Computed properties of RhCo (Fd-3m)

RhCo was modelled from RhCo (R-3m; itself made from Co by substitution) by rearranging the Co and Rh atoms into a pattern of space group Fd-3m.

The geometry is from PBE (VASP, 450 eV cutoff) under symmetry constraints. Single-point runs followed with rSCAN (GPAW). Values from the machine-learned potential SevenNet-l3i5 follow a separate relaxation.

Computing times, on virtual CPUs of a shared server
Method | k-points | One run
PBE (VASP) | 8×8×8 | not given
rSCAN (GPAW) | 8×8×8 | 5 min on 8 CPUs
SevenNet-l3i5 | n/a | under 1 s on 1 CPU
One run is the wall time to compute the 8-atom cell from scratch, at fixed geometry with those k-points, plus any analysis of its bands, orbitals and charges, which differs between methods.

The density of states is a broadened average over interpolated bands, and can be 20% or more from the value at the Fermi level itself. Bulk RhCo (Fd-3m order) was computed with parallel spins. At its relaxed geometry under PBE, one antiparallel start ends about 65 meV per magnetic atom higher, and no other order was tried.

{"space_group": "Fd-3m (No. 227, origin choice 1)", "abc_angstrom": [7.427, 7.427, 7.427], "angles": [90, 90, 90], "sites": [["Co", "16d", 0.125, 0.125, 0.625], ["Rh", "16c", 0.125, 0.125, 0.125]]}

At 0 K, SevenNet-l3i5 finds it unstable, with imaginary vibration at the zone centre (down to 49i cm⁻¹). In PBE it is unstable against its elements.

Formation energy (eV/atom): PBE gives 0.068, SevenNet-l3i5 gives 0.114
Spin moment per atom (μB): PBE gives 1.12, rSCAN gives 1.37
Volume per atom (Å³): PBE gives 12.80, SevenNet-l3i5 gives 12.56
Bulk modulus (GPa): SevenNet-l3i5 gives 166
Density of states within 0.4 eV of E_F (states/eV per atom): PBE gives 1.36, rSCAN gives 1.09

It has no band gap in PBE, and the states at the Fermi level are mainly Co d and Rh d.

A sample of this composition has been made, with a cell that fits Fm-3m (Koester and Horn, 1952).